Relaxed structures: Sn4Ge2Se3Te3

One point defect at a time was put into Sn4Ge2Se3Te3: Sn vacancy (site 2 of 4); Te vacancy (site 3 of 3). The perfect cell has 36 atoms. Its lattice was held, and the atoms relaxed.

Sn4Ge2Se3Te3 (P3m1), relaxed in r2SCAN (VASP):
{"group": "P3m1", "cell": {"a": 4.255, "c": 22.096}, "sites": [["Ge", "1a", 0, 0, 0.2399], ["Ge", "1a", 0, 0, 0.7492], ["Se", "1a", 0, 0, 0.0039], ["Se", "1a", 0, 0, 0.5121], ["Se", "1b", "1/3", "2/3", 0.8392], ["Sn", "1b", "1/3", "2/3", 0.0689], ["Sn", "1b", "1/3", "2/3", 0.5771], ["Sn", "1c", "2/3", "1/3", 0.4124], ["Sn", "1c", "2/3", "1/3", 0.9042], ["Te", "1b", "1/3", "2/3", 0.3351], ["Te", "1c", "2/3", "1/3", 0.1744], ["Te", "1c", "2/3", "1/3", 0.6836]]}

A neutral Sn vacancy (site 2 of 4) in Sn4Ge2Se3Te3 (P3m1), 36-atom cell, relaxed in r2SCAN (VASP):
{"group": "P31m", "cell": {"a": 7.37, "c": 22.096}, "sites": [["Ge", "3c", 0, 0.665, 0.7623], ["Ge", "3c", 0, 0.695, 0.2481], ["Se", "1a", 0, 0, 0.1743], ["Se", "2b", "1/3", "2/3", 0.1568], ["Se", "3c", 0, 0.6365, 0.0033], ["Se", "3c", 0, 0.6643, 0.4868], ["Sn", "1a", 0, 0, 0.4164], ["Sn", "2b", "1/3", "2/3", 0.4212], ["Sn", "2b", "1/3", "2/3", 0.9365], ["Sn", "3c", 0, 0.3306, 0.5852], ["Sn", "3c", 0, 0.3423, 0.0906], ["Te", "1a", 0, 0, 0.6638], ["Te", "2b", "1/3", "2/3", 0.6622], ["Te", "3c", 0, 0.3339, 0.8273], ["Te", "3c", 0, 0.3342, 0.3174]]}

A neutral Sn vacancy (site 2 of 4) in Sn4Ge2Se3Te3 (P3m1), 36-atom cell, relaxed in PBEsol (VASP):
{"group": "P31m", "cell": {"a": 7.321, "c": 21.023}, "sites": [["Ge", "3c", 0, 0.3197, 0.7579], ["Ge", "3c", 0, 0.3398, 0.241], ["Se", "1a", 0, 0, 0.829], ["Se", "2b", "1/3", "2/3", 0.8352], ["Se", "3c", 0, 0.3343, 0.5076], ["Se", "3c", 0, 0.3495, 0.9952], ["Sn", "1a", 0, 0, 0.5848], ["Sn", "2b", "1/3", "2/3", 0.0702], ["Sn", "2b", "1/3", "2/3", 0.5819], ["Sn", "3c", 0, 0.6613, 0.9131], ["Sn", "3c", 0, 0.6707, 0.4172], ["Te", "1a", 0, 0, 0.3306], ["Te", "2b", "1/3", "2/3", 0.332], ["Te", "3c", 0, 0.6651, 0.6809], ["Te", "3c", 0, 0.6668, 0.1692]]}

A neutral Te vacancy (site 3 of 3) in Sn4Ge2Se3Te3 (P3m1), 36-atom cell, relaxed in r2SCAN (VASP):
{"group": "P31m", "cell": {"a": 7.37, "c": 22.096}, "sites": [["Ge", "3c", 0, 0.3495, 0.7569], ["Ge", "3c", 0, 0.3723, 0.2416], ["Se", "3c", 0, 0.3122, 0.9981], ["Se", "3c", 0, 0.3194, 0.5008], ["Se", "3c", 0, 0.6288, 0.1628], ["Sn", "1a", 0, 0, 0.0762], ["Sn", "1a", 0, 0, 0.5805], ["Sn", "2b", "1/3", "2/3", 0.0915], ["Sn", "2b", "1/3", "2/3", 0.5926], ["Sn", "3c", 0, 0.6789, 0.9249], ["Sn", "3c", 0, 0.7385, 0.4239], ["Te", "1a", 0, 0, 0.8318], ["Te", "2b", "1/3", "2/3", 0.312], ["Te", "2b", "1/3", "2/3", 0.8278], ["Te", "3c", 0, 0.6638, 0.6728]]}

A neutral Te vacancy (site 3 of 3) in Sn4Ge2Se3Te3 (P3m1), 36-atom cell, relaxed in PBEsol (VASP):
{"group": "P31m", "cell": {"a": 7.321, "c": 21.023}, "sites": [["Ge", "3c", 0, 0.6273, 0.7561], ["Ge", "3c", 0, 0.6629, 0.247], ["Se", "3c", 0, 0.3449, 0.8304], ["Se", "3c", 0, 0.6606, 0.5047], ["Se", "3c", 0, 0.6762, 0.9951], ["Sn", "1a", 0, 0, 0.4241], ["Sn", "1a", 0, 0, 0.9134], ["Sn", "2b", "1/3", "2/3", 0.4178], ["Sn", "2b", "1/3", "2/3", 0.9091], ["Sn", "3c", 0, 0.2776, 0.5844], ["Sn", "3c", 0, 0.3326, 0.0744], ["Te", "1a", 0, 0, 0.169], ["Te", "2b", "1/3", "2/3", 0.1696], ["Te", "2b", "1/3", "2/3", 0.6766], ["Te", "3c", 0, 0.3314, 0.3295]]}
